Relaxed structures: Hf2SnGeO8

In Hf2SnGeO8, every Hf atom was replaced by Si, Ti or Zr. Each began in the structure of Hf2SnGeO8, and the atoms and the lattice relaxed within its symmetry.

Hf2SnGeO8 (Cmm2), relaxed in PBEsol (VASP):
{"group": "Cmm2", "cell": {"a": 6.648, "b": 6.661, "c": 6.274}, "sites": [["Ge", "2a", 0, 0, 0.9985], ["Hf", "2a", 0, 0, 0.4977], ["Hf", "2b", 0, 0.5, 0.243], ["O", "4d", 0.1885, 0, 0.2314], ["O", "4d", 0.1886, 0, 0.7644], ["O", "4e", 0, 0.2884, 0.0038], ["O", "4e", 0, 0.3073, 0.5015], ["Sn", "2b", 0, 0.5, 0.7586]]}

Hf2SnGeO8 (Cmm2), relaxed in LDA (GPAW):
{"group": "Cmm2", "cell": {"a": 6.596, "b": 6.61, "c": 6.237}, "sites": [["Ge", "2a", 0, 0, 0.0025], ["Hf", "2a", 0, 0, 0.502], ["Hf", "2b", 0, 0.5, 0.7568], ["O", "4d", 0.1882, 0, 0.7696], ["O", "4d", 0.19, 0, 0.2352], ["O", "4e", 0, 0.2885, 0.9978], ["O", "4e", 0, 0.3081, 0.4962], ["Sn", "2b", 0, 0.5, 0.2408]]}

Hf2SnGeO8 (Cmm2), relaxed in rSCAN (VASP):
{"group": "Cmm2", "cell": {"a": 6.64, "b": 6.646, "c": 6.265}, "sites": [["Ge", "2a", 0, 0, 0.9982], ["Hf", "2a", 0, 0, 0.4983], ["Hf", "2b", 0, 0.5, 0.2428], ["O", "4d", 0.1883, 0, 0.2308], ["O", "4d", 0.189, 0, 0.7654], ["O", "4e", 0, 0.2882, 0.0026], ["O", "4e", 0, 0.3074, 0.5022], ["Sn", "2b", 0, 0.5, 0.7587]]}

Hf2SnGeO8 (Cmm2), relaxed in WC (SIESTA):
{"group": "Cmm2", "cell": {"a": 6.673, "b": 6.68, "c": 6.35}, "sites": [["Ge", "2a", 0, 0, 0.9995], ["Hf", "2a", 0, 0, 0.4969], ["Hf", "2b", 0, 0.5, 0.2433], ["O", "4d", 0.1872, 0, 0.7626], ["O", "4d", 0.1889, 0, 0.2337], ["O", "4e", 0, 0.2897, 0.0056], ["O", "4e", 0, 0.3071, 0.4993], ["Sn", "2b", 0, 0.5, 0.7578]]}

Si2SnGeO8 (Cmm2), relaxed in WC (SIESTA):
{"group": "Cmm2", "cell": {"a": 6.154, "b": 6.299, "c": 5.841}, "sites": [["Ge", "2a", 0, 0, 0.9886], ["O", "4d", 0.1937, 0.5, 0.9708], ["O", "4d", 0.2044, 0.5, 0.5286], ["O", "4e", 0, 0.1769, 0.2637], ["O", "4e", 0, 0.1991, 0.7372], ["Si", "2a", 0, 0, 0.5122], ["Si", "2b", 0, 0.5, 0.7445], ["Sn", "2b", 0, 0.5, 0.2539]]}

Ti2SnGeO8 (Cmm2), relaxed in WC (SIESTA):
{"group": "Cmm2", "cell": {"a": 6.493, "b": 6.522, "c": 6.098}, "sites": [["Ge", "2a", 0, 0, 0.0031], ["O", "4d", 0.199, 0.5, 0.4854], ["O", "4d", 0.2048, 0.5, 0.0168], ["O", "4e", 0, 0.183, 0.7534], ["O", "4e", 0, 0.1937, 0.2472], ["Sn", "2b", 0, 0.5, 0.7529], ["Ti", "2a", 0, 0, 0.4882], ["Ti", "2b", 0, 0.5, 0.2501]]}

Zr2SnGeO8 (Cmm2), relaxed in LDA (GPAW):
{"group": "Cmm2", "cell": {"a": 6.598, "b": 6.615, "c": 6.262}, "sites": [["Ge", "2a", 0, 0, 0.9965], ["O", "4d", 0.1877, 0, 0.2288], ["O", "4d", 0.1899, 0, 0.7654], ["O", "4e", 0, 0.2883, 0.0021], ["O", "4e", 0, 0.3086, 0.5051], ["Sn", "2b", 0, 0.5, 0.7601], ["Zr", "2a", 0, 0, 0.4975], ["Zr", "2b", 0, 0.5, 0.2432]]}

Zr2SnGeO8 (Cmm2), relaxed in rSCAN (VASP):
{"group": "Cmm2", "cell": {"a": 6.667, "b": 6.683, "c": 6.326}, "sites": [["Ge", "2a", 0, 0, 0.9971], ["O", "4d", 0.1866, 0, 0.2273], ["O", "4d", 0.1895, 0, 0.7679], ["O", "4e", 0, 0.2874, 0.0005], ["O", "4e", 0, 0.309, 0.5054], ["Sn", "2b", 0, 0.5, 0.7601], ["Zr", "2a", 0, 0, 0.499], ["Zr", "2b", 0, 0.5, 0.2417]]}

Zr2SnGeO8 (Cmm2), relaxed in WC (SIESTA):
{"group": "Cmm2", "cell": {"a": 6.691, "b": 6.707, "c": 6.4}, "sites": [["Ge", "2a", 0, 0, 0.9983], ["O", "4d", 0.1875, 0, 0.7643], ["O", "4d", 0.1876, 0, 0.2308], ["O", "4e", 0, 0.2889, 0.0043], ["O", "4e", 0, 0.3084, 0.5019], ["Sn", "2b", 0, 0.5, 0.7591], ["Zr", "2a", 0, 0, 0.4973], ["Zr", "2b", 0, 0.5, 0.2426]]}

Ti2SnGeO8 (Cmm2), held on the lattice of Hf2SnGeO8, relaxed in PBEsol (VASP):
{"group": "Cmm2", "cell": {"a": 6.648, "b": 6.661, "c": 6.274}, "sites": [["Ge", "2a", 0, 0, 0.9995], ["O", "4d", 0.1827, 0, 0.7568], ["O", "4d", 0.1889, 0, 0.2463], ["O", "4e", 0, 0.2977, 0.0164], ["O", "4e", 0, 0.3045, 0.487], ["Sn", "2b", 0, 0.5, 0.7539], ["Ti", "2a", 0, 0, 0.4837], ["Ti", "2b", 0, 0.5, 0.2499]]}

Ti2SnGeO8 (Cmm2), held on the lattice of Hf2SnGeO8, relaxed in WC (SIESTA):
{"group": "Cmm2", "cell": {"a": 6.673, "b": 6.68, "c": 6.351}, "sites": [["Ge", "2a", 0, 0, 0.9996], ["O", "4d", 0.1814, 0, 0.7535], ["O", "4d", 0.19, 0, 0.25], ["O", "4e", 0, 0.2992, 0.0191], ["O", "4e", 0, 0.304, 0.484], ["Sn", "2b", 0, 0.5, 0.7534], ["Ti", "2a", 0, 0, 0.4816], ["Ti", "2b", 0, 0.5, 0.2521]]}
